Relaxed structures: TaMo3S4Se4

The amount of As in TaMo3S4Se4 was varied, by putting it in place of one Se atom (site 2 of 4) in cells of 36 and 12 atoms. In each cell the atoms and the lattice relaxed.

As substituting for Se (site 2 of 4) in TaMo3S4Se4 (P3m1), 8.33% As, relaxed in rev-vdW-DF2 (VASP):
{"group": "P31m", "cell": {"a": 5.662, "c": 25.146}, "sites": [["As", "1a", 0, 0, 0.0602], ["Mo", "1a", 0, 0, 0.3787], ["Mo", "2b", "1/3", "2/3", 0.3786], ["Mo", "3c", 0, 0.3328, 0.1287], ["Mo", "3c", 0, 0.3333, 0.6204], ["S", "1a", 0, 0, 0.5593], ["S", "1a", 0, 0, 0.6815], ["S", "2b", "1/3", "2/3", 0.5593], ["S", "2b", "1/3", "2/3", 0.6815], ["S", "3c", 0, 0.3333, 0.3175], ["S", "3c", 0, 0.3334, 0.4397], ["Se", "1a", 0, 0, 0.1955], ["Se", "2b", "1/3", "2/3", 0.0617], ["Se", "2b", "1/3", "2/3", 0.1962], ["Se", "3c", 0, 0.332, 0.9419], ["Se", "3c", 0, 0.334, 0.8027], ["Ta", "1a", 0, 0, 0.8721], ["Ta", "2b", "1/3", "2/3", 0.8727]]}

As substituting for Se (site 2 of 4) in TaMo3S4Se4 (P3m1), 25% As, relaxed in rev-vdW-DF2 (VASP):
12
Lattice="1.6224 -2.8101 0 1.6224 2.8101 0 0 0 25.3261" pbc="T T T"
As 0 0 1.446
Mo 1.622 0.937 3.26
Se 0 0 4.964
S 1.622 0.937 8.07
Mo 0 0 9.615
S 1.622 0.937 11.159
S 0 0 14.177
Mo 1.622 0.937 15.72
S 0 0 17.264
Se 1.622 0.937 20.326
Ta 0 0 22.098
Se 1.622 0.937 23.857
